Computed properties of C10H10Br6IN2P (C2/m)

This crystal was built from C10H10F6IN2P (C2/m) by replacing F by Br.

How was it computed?
Our DFT code relaxed the cell in r2SCAN+D3(BJ), with our DFT code's soft PAW datasets, plane waves to 500 eV, Gaussian smearing of 0.02 eV. A copy was also relaxed with the hybrid HSE06+D3(BJ) (our DFT code).

Computing times, on virtual CPUs of a shared AMD EPYC server
Method | k-points | One run
r2SCAN+D3(BJ) (our DFT code) | 3×3×3 | 77 s on 1 CPU
r2SCAN+D4 (our DFT code) | 3×3×3 | 44 s on 4 CPUs
DD-PBE0 (VASP) | 2×2×2 | not given
HSE06+D3(BJ) (our DFT code) | 2×2×2 | 89 s on 1 CPU
One run is the wall time to compute the 30-atom cell from scratch, at fixed geometry with those k-points, plus any analysis of its bands, orbitals and charges, which differs between methods. One run of DD-PBE0 (VASP) leaves out the run for its permittivity. Semilocal runs correct the energies, forces and stresses of HSE06+D3(BJ) (our DFT code) for a coarse k-mesh, and a single run's time leaves them out.

An atom moved by 1.4 Å as the cell relaxed, so its bonds may not be those that it was built with. The cell's proportions changed by 27% as it relaxed. Spin-orbit coupling is left out of the properties listed below, though the crystal holds I. The formation energy's elemental references include the Br2 molecule, diamond-cubic C, the I2 molecule and orthorhombic P. HSE06+D3(BJ) (our DFT code): In tests on layered crystals, this functional made a layer's own lattice about 1% too small, and put the layers about 3% too close. The HSE06+D3(BJ) k-mesh is coarse, which can put its gap about 0.05 eV off.

Where are the atoms?
data_C10H10Br6IN2P
_symmetry_space_group_name_H-M 'C2/m'
_symmetry_Int_Tables_number 12
_cell_length_a 13.797
_cell_length_b 7.055
_cell_length_c 9.928
_cell_angle_alpha 90
_cell_angle_beta 96.67
_cell_angle_gamma 90
loop_
_atom_site_label
_atom_site_fract_x
_atom_site_fract_y
_atom_site_fract_z
H1 0.2021 0 0.6712
H2 0.621 0 0.3545
H3 0.4292 0 0.4087
H4 0.2998 0 0.2122
H5 0.1259 0 0.2557
C1 0.2277 0 0.5721
C2 0.3259 0 0.5562
C3 0.3531 0 0.4257
C4 0.2815 0 0.3152
C5 0.1846 0 0.3379
N1 0.1595 0 0.4643
Br1 0.6708 0 0.0677
Br2 0.4782 0.2366 0.1621
P1 0 0.5 0
I1 0 0 0.5

What does the calculation predict?
Method | Band gap (eV) | Formation energy (eV/atom) | Volume per atom (Å³) | Harmonic-mean electron mass (m_e)
r2SCAN+D3(BJ) | 0.80 | −0.171 | 16.00 | 0.793
HSE06+D3(BJ) | 1.68 | −0.150 | 15.77 | n/a

In r2SCAN+D3(BJ) the gap is indirect; the valence edge is mainly Br p; the conduction edge is mainly Br p and P s. The hybrid DD-PBE0 in the program VASP disagrees on the band gap, giving 2.52 eV. rVV10 in our DFT code disagrees on the band gap, giving 0.17 eV.

What is known of its stability?
At 0 K, r2SCAN+D3(BJ) finds a vibration that is very soft or unstable, though HSE06+D3(BJ) finds no imaginary vibration at the zone centre.